Relaxed structures: Fe5Ge

Biaxial strain was applied to Fe5Ge in the (11-20) plane. Positive strain is tensile. The atoms and the rest of the lattice relaxed, so that the only stress is the imposed one.

Fe5Ge (P-3m1), -1% biaxial strain in the (11-20) plane, spin-polarized, relaxed in PBEsol (VASP):
{"group": "C2/m", "cell": {"a": 6.818, "b": 4.005, "c": 4.829, "beta": 90.0}, "sites": [["Fe", "2a", 0, 0, 0], ["Fe", "4i", 0.1665, 0.5, 0.3251], ["Fe", "4i", 0.1669, 0.5, 0.8334], ["Ge", "2c", 0, 0, 0.5]]}

Fe5Ge (P-3m1), -0.5% biaxial strain in the (11-20) plane, spin-polarized, relaxed in PBEsol (VASP):
{"group": "C2/m", "cell": {"a": 6.853, "b": 3.991, "c": 4.853, "beta": 90.0}, "sites": [["Fe", "2a", 0, 0, 0], ["Fe", "4i", 0.1666, 0.5, 0.3249], ["Fe", "4i", 0.1668, 0.5, 0.8333], ["Ge", "2c", 0, 0, 0.5]]}

Fe5Ge (P-3m1), +0.5% biaxial strain in the (11-20) plane, spin-polarized, relaxed in PBEsol (VASP):
{"group": "C2/m", "cell": {"a": 6.922, "b": 3.963, "c": 4.902, "beta": 90.0}, "sites": [["Fe", "2a", 0, 0, 0], ["Fe", "4i", 0.1666, 0.5, 0.8332], ["Fe", "4i", 0.1667, 0.5, 0.3245], ["Ge", "2c", 0, 0, 0.5]]}

Fe5Ge (P-3m1), +1% biaxial strain in the (11-20) plane, spin-polarized, relaxed in PBEsol (VASP):
{"group": "C2/m", "cell": {"a": 6.956, "b": 3.949, "c": 4.926, "beta": 90.0}, "sites": [["Fe", "2a", 0, 0, 0], ["Fe", "4i", 0.1664, 0.5, 0.8331], ["Fe", "4i", 0.1668, 0.5, 0.3242], ["Ge", "2c", 0, 0, 0.5]]}

Fe5Ge (P-3m1), +1% biaxial strain in the (11-20) plane, other dimensions held, spin-polarized, relaxed in PBEsol (VASP):
{"group": "C2/m", "cell": {"a": 6.956, "b": 3.976, "c": 4.926, "beta": 90.0}, "sites": [["Fe", "2a", 0, 0, 0], ["Fe", "4i", 0.1665, 0.5, 0.8331], ["Fe", "4i", 0.1667, 0.5, 0.3242], ["Ge", "2c", 0, 0, 0.5]]}
